Relaxed structures: RhCuAl2

In RhCuAl2, one Al atom in 16 was replaced by Si, Sn or Pb. All runs used one cell of 32 atoms, in which the atoms and the lattice relaxed.

RhCuAl2 (Fm-3m), relaxed in r2SCAN (our DFT code):
{"group": "Fm-3m", "cell": {"a": 5.948}, "sites": [["Al", "8c", 0.25, 0.25, 0.25], ["Cu", "4b", 0, 0, 0.5], ["Rh", "4a", 0, 0, 0]]}

RhCuAl2 (Fm-3m), relaxed in LDA (VASP):
{"group": "Fm-3m", "cell": {"a": 5.896}, "sites": [["Al", "8c", 0.25, 0.25, 0.25], ["Cu", "4b", 0, 0, 0.5], ["Rh", "4a", 0, 0, 0]]}

RhCuAl2 (Fm-3m), relaxed in r2SCAN+SOC (our DFT code):
{"group": "Fm-3m", "cell": {"a": 5.948}, "sites": [["Al", "8c", 0.25, 0.25, 0.25], ["Cu", "4b", 0, 0, 0.5], ["Rh", "4a", 0, 0, 0]]}

RhCuAl2 (Fm-3m), relaxed in HSE06 (our DFT code):
{"group": "Fm-3m", "cell": {"a": 5.959}, "sites": [["Al", "8c", 0.25, 0.25, 0.25], ["Cu", "4b", 0, 0, 0.5], ["Rh", "4a", 0, 0, 0]]}

Si substituting for Al in RhCuAl2 (Fm-3m), 1 in 16, relaxed in r2SCAN (our DFT code):
{"group": "F-43m", "cell": {"a": 11.882}, "sites": [["Al", "4b", 0, 0, 0.5], ["Al", "4c", 0.25, 0.25, 0.25], ["Al", "4d", 0.25, 0.25, 0.75], ["Al", "24f", 0, 0, 0.2523], ["Al", "24g", 0.0013, 0.25, 0.25], ["Cu", "16e", 0.1238, 0.1238, 0.8762], ["Cu", "16e", 0.1253, 0.1253, 0.3747], ["Rh", "16e", 0.1206, 0.1206, 0.1206], ["Rh", "16e", 0.1257, 0.1257, 0.6257], ["Si", "4a", 0, 0, 0]]}

Si substituting for Al in RhCuAl2 (Fm-3m), 1 in 16, relaxed in PBEsol (our DFT code):
{"group": "F-43m", "cell": {"a": 11.863}, "sites": [["Al", "4b", 0, 0, 0.5], ["Al", "4c", 0.25, 0.25, 0.25], ["Al", "4d", 0.25, 0.25, 0.75], ["Al", "24f", 0, 0, 0.2524], ["Al", "24g", 0.0013, 0.25, 0.25], ["Cu", "16e", 0.1237, 0.1237, 0.8763], ["Cu", "16e", 0.1253, 0.1253, 0.3747], ["Rh", "16e", 0.1205, 0.1205, 0.1205], ["Rh", "16e", 0.1257, 0.1257, 0.6257], ["Si", "4a", 0, 0, 0]]}

Si substituting for Al in RhCuAl2 (Fm-3m), 1 in 16, relaxed in r2SCAN+SOC (our DFT code):
{"group": "F-43m", "cell": {"a": 11.881}, "sites": [["Al", "4b", 0, 0, 0.5], ["Al", "4c", 0.25, 0.25, 0.25], ["Al", "4d", 0.25, 0.25, 0.75], ["Al", "24f", 0, 0, 0.2523], ["Al", "24g", 0.0013, 0.25, 0.25], ["Cu", "16e", 0.1238, 0.1238, 0.8762], ["Cu", "16e", 0.1253, 0.1253, 0.3747], ["Rh", "16e", 0.1207, 0.1207, 0.1207], ["Rh", "16e", 0.1257, 0.1257, 0.6257], ["Si", "4a", 0, 0, 0]]}

Si substituting for Al in RhCuAl2 (Fm-3m), 1 in 16, relaxed in HSE06 (our DFT code):
{"group": "F-43m", "cell": {"a": 11.903}, "sites": [["Al", "4b", 0, 0, 0.5], ["Al", "4c", 0.25, 0.25, 0.25], ["Al", "4d", 0.25, 0.25, 0.75], ["Al", "24f", 0, 0, 0.252], ["Al", "24g", 0.0012, 0.25, 0.25], ["Cu", "16e", 0.124, 0.124, 0.876], ["Cu", "16e", 0.1252, 0.1252, 0.3748], ["Rh", "16e", 0.1205, 0.1205, 0.1205], ["Rh", "16e", 0.1256, 0.1256, 0.6256], ["Si", "4a", 0, 0, 0]]}

Sn substituting for Al in RhCuAl2 (Fm-3m), 1 in 16, relaxed in r2SCAN (our DFT code):
{"group": "F-43m", "cell": {"a": 11.97}, "sites": [["Al", "4b", 0, 0, 0.5], ["Al", "4c", 0.25, 0.25, 0.25], ["Al", "4d", 0.25, 0.25, 0.75], ["Al", "24f", 0, 0, 0.2529], ["Al", "24g", 0.0002, 0.25, 0.25], ["Cu", "16e", 0.1251, 0.1251, 0.3749], ["Cu", "16e", 0.1292, 0.1292, 0.8708], ["Rh", "16e", 0.1247, 0.1247, 0.6247], ["Rh", "16e", 0.1281, 0.1281, 0.1281], ["Sn", "4a", 0, 0, 0]]}

Sn substituting for Al in RhCuAl2 (Fm-3m), 1 in 16, relaxed in PBEsol (our DFT code):
{"group": "F-43m", "cell": {"a": 11.949}, "sites": [["Al", "4b", 0, 0, 0.5], ["Al", "4c", 0.25, 0.25, 0.25], ["Al", "4d", 0.25, 0.25, 0.75], ["Al", "24f", 0, 0, 0.2527], ["Al", "24g", 0.0002, 0.25, 0.25], ["Cu", "16e", 0.1252, 0.1252, 0.3748], ["Cu", "16e", 0.1292, 0.1292, 0.8708], ["Rh", "16e", 0.1248, 0.1248, 0.6248], ["Rh", "16e", 0.1282, 0.1282, 0.1282], ["Sn", "4a", 0, 0, 0]]}

Sn substituting for Al in RhCuAl2 (Fm-3m), 1 in 16, relaxed in r2SCAN+SOC (our DFT code):
{"group": "F-43m", "cell": {"a": 11.97}, "sites": [["Al", "4b", 0, 0, 0.5], ["Al", "4c", 0.25, 0.25, 0.25], ["Al", "4d", 0.25, 0.25, 0.75], ["Al", "24f", 0, 0, 0.2529], ["Al", "24g", 0.0002, 0.25, 0.25], ["Cu", "16e", 0.1252, 0.1252, 0.3748], ["Cu", "16e", 0.1292, 0.1292, 0.8708], ["Rh", "16e", 0.1248, 0.1248, 0.6248], ["Rh", "16e", 0.128, 0.128, 0.128], ["Sn", "4a", 0, 0, 0]]}

Sn substituting for Al in RhCuAl2 (Fm-3m), 1 in 16, relaxed in HSE06 (our DFT code):
{"group": "F-43m", "cell": {"a": 11.99}, "sites": [["Al", "4b", 0, 0, 0.5], ["Al", "4c", 0.25, 0.25, 0.25], ["Al", "4d", 0.25, 0.25, 0.75], ["Al", "24f", 0, 0, 0.2528], ["Al", "24g", 0.0004, 0.25, 0.25], ["Cu", "16e", 0.1251, 0.1251, 0.3749], ["Cu", "16e", 0.1292, 0.1292, 0.8708], ["Rh", "16e", 0.1247, 0.1247, 0.6247], ["Rh", "16e", 0.128, 0.128, 0.128], ["Sn", "4a", 0, 0, 0]]}

Pb substituting for Al in RhCuAl2 (Fm-3m), 1 in 16, relaxed in r2SCAN (our DFT code):
{"group": "F-43m", "cell": {"a": 12.007}, "sites": [["Al", "4b", 0, 0, 0.5], ["Al", "4c", 0.25, 0.25, 0.25], ["Al", "4d", 0.25, 0.25, 0.75], ["Al", "24f", 0, 0, 0.2541], ["Al", "24g", 0, 0.25, 0.25], ["Cu", "16e", 0.125, 0.125, 0.375], ["Cu", "16e", 0.1311, 0.1311, 0.8689], ["Pb", "4a", 0, 0, 0], ["Rh", "16e", 0.1246, 0.1246, 0.6246], ["Rh", "16e", 0.1305, 0.1305, 0.1305]]}

Pb substituting for Al in RhCuAl2 (Fm-3m), 1 in 16, relaxed in PBEsol (our DFT code):
{"group": "F-43m", "cell": {"a": 11.986}, "sites": [["Al", "4b", 0, 0, 0.5], ["Al", "4c", 0.25, 0.25, 0.25], ["Al", "4d", 0.25, 0.25, 0.75], ["Al", "24f", 0, 0, 0.2537], ["Al", "24g", 0, 0.25, 0.75], ["Cu", "16e", 0.125, 0.125, 0.375], ["Cu", "16e", 0.1312, 0.1312, 0.8688], ["Pb", "4a", 0, 0, 0], ["Rh", "16e", 0.1246, 0.1246, 0.6246], ["Rh", "16e", 0.1306, 0.1306, 0.1306]]}

Pb substituting for Al in RhCuAl2 (Fm-3m), 1 in 16, relaxed in LDA (VASP):
{"group": "F-43m", "cell": {"a": 11.898}, "sites": [["Al", "4b", 0, 0, 0.5], ["Al", "4c", 0.25, 0.25, 0.25], ["Al", "4d", 0.25, 0.25, 0.75], ["Al", "24f", 0, 0, 0.2537], ["Al", "24g", 0.0001, 0.25, 0.75], ["Cu", "16e", 0.125, 0.125, 0.375], ["Cu", "16e", 0.1313, 0.1313, 0.8687], ["Pb", "4a", 0, 0, 0], ["Rh", "16e", 0.1246, 0.1246, 0.6246], ["Rh", "16e", 0.1307, 0.1307, 0.1307]]}

Pb substituting for Al in RhCuAl2 (Fm-3m), 1 in 16, relaxed in r2SCAN+SOC (our DFT code):
{"group": "F-43m", "cell": {"a": 12.005}, "sites": [["Al", "4b", 0, 0, 0.5], ["Al", "4c", 0.25, 0.25, 0.25], ["Al", "4d", 0.25, 0.25, 0.75], ["Al", "24f", 0, 0, 0.2542], ["Al", "24g", 0.0001, 0.25, 0.25], ["Cu", "16e", 0.125, 0.125, 0.375], ["Cu", "16e", 0.131, 0.131, 0.869], ["Pb", "4a", 0, 0, 0], ["Rh", "16e", 0.1247, 0.1247, 0.6247], ["Rh", "16e", 0.1303, 0.1303, 0.1303]]}

Pb substituting for Al in RhCuAl2 (Fm-3m), 1 in 16, relaxed in HSE06 (our DFT code):
{"group": "F-43m", "cell": {"a": 12.026}, "sites": [["Al", "4b", 0, 0, 0.5], ["Al", "4c", 0.25, 0.25, 0.25], ["Al", "4d", 0.25, 0.25, 0.75], ["Al", "24f", 0, 0, 0.2541], ["Al", "24g", 0.0003, 0.25, 0.25], ["Cu", "16e", 0.1249, 0.1249, 0.3751], ["Cu", "16e", 0.131, 0.131, 0.869], ["Pb", "4a", 0, 0, 0], ["Rh", "16e", 0.1246, 0.1246, 0.6246], ["Rh", "16e", 0.1304, 0.1304, 0.1304]]}
